Relaxed structures: YLuCr2O8

In YLuCr2O8, the spins of the Cr atoms were started parallel, alternating in sign from one plane of Cr to the next, or absent. The atoms, the lattice and the sizes of the moments relaxed in each state.

YLuCr2O8 (I-4m2), spins ferromagnetic, relaxed in r2SCAN (VASP):
{"group": "I-4m2", "cell": {"a": 7.079, "c": 6.225}, "sites": [["Cr", "2b", 0, 0, 0.5], ["Cr", "2c", 0, 0.5, 0.25], ["Lu", "2d", 0, 0.5, 0.75], ["O", "8i", 0, 0.1868, 0.6735], ["O", "8i", 0, 0.3162, 0.0732], ["Y", "2a", 0, 0, 0]]}

YLuCr2O8 (I-4m2), spins ferromagnetic, relaxed in PBEsol (GPAW):
{"group": "I-4m2", "cell": {"a": 7.037, "c": 6.167}, "sites": [["Cr", "2b", 0, 0, 0.5], ["Cr", "2c", 0, 0.5, 0.25], ["Lu", "2d", 0, 0.5, 0.75], ["O", "8i", 0, 0.1861, 0.6745], ["O", "8i", 0, 0.3163, 0.0727], ["Y", "2a", 0, 0, 0]]}

YLuCr2O8 (I-4m2), spins alternating (001) planes, relaxed in r2SCAN (VASP):
{"group": "I-4m2", "cell": {"a": 7.088, "c": 6.22}, "sites": [["Cr", "2b", 0, 0, 0.5], ["Cr", "2d", 0, 0.5, 0.75], ["Lu", "2c", 0, 0.5, 0.25], ["O", "8i", 0, 0.1868, 0.3265], ["O", "8i", 0, 0.3162, 0.9267], ["Y", "2a", 0, 0, 0]]}

YLuCr2O8 (I-4m2), spins alternating (001) planes, relaxed in PBEsol (GPAW):
{"group": "I-4m2", "cell": {"a": 7.035, "c": 6.168}, "sites": [["Cr", "2b", 0, 0, 0.5], ["Cr", "2d", 0, 0.5, 0.75], ["Lu", "2c", 0, 0.5, 0.25], ["O", "8i", 0, 0.1858, 0.3252], ["O", "8i", 0, 0.3165, 0.9275], ["Y", "2a", 0, 0, 0]]}

YLuCr2O8 (I-4m2), no spin, relaxed in r2SCAN (VASP):
{"group": "I-4m2", "cell": {"a": 7.069, "c": 6.223}, "sites": [["Cr", "2b", 0, 0, 0.5], ["Cr", "2c", 0, 0.5, 0.25], ["Lu", "2d", 0, 0.5, 0.75], ["O", "8i", 0, 0.186, 0.6741], ["O", "8i", 0, 0.317, 0.0725], ["Y", "2a", 0, 0, 0]]}

YLuCr2O8 (I-4m2), no spin, relaxed in PBEsol (GPAW):
{"group": "I-4m2", "cell": {"a": 7.034, "c": 6.161}, "sites": [["Cr", "2b", 0, 0, 0.5], ["Cr", "2c", 0, 0.5, 0.25], ["Lu", "2d", 0, 0.5, 0.75], ["O", "8i", 0, 0.1857, 0.6746], ["O", "8i", 0, 0.3168, 0.0726], ["Y", "2a", 0, 0, 0]]}
